Relaxed structures: CdRuP2

In CdRuP2, every Cd atom was replaced by Mg or Zn. Each began in the structure of CdRuP2, and the atoms and the lattice relaxed within its symmetry.

ZnRuP2 (R3m), held on the lattice of CdRuP2, relaxed in PBEsol (GPAW):
{"group": "R3m", "cell": {"a": 3.807, "c": 19.386}, "sites": [["P", "3a", 0, 0, 0.1179], ["P", "3a", 0, 0, 0.6332], ["Ru", "3a", 0, 0, 0.0003], ["Zn", "3a", 0, 0, 0.4986]]}
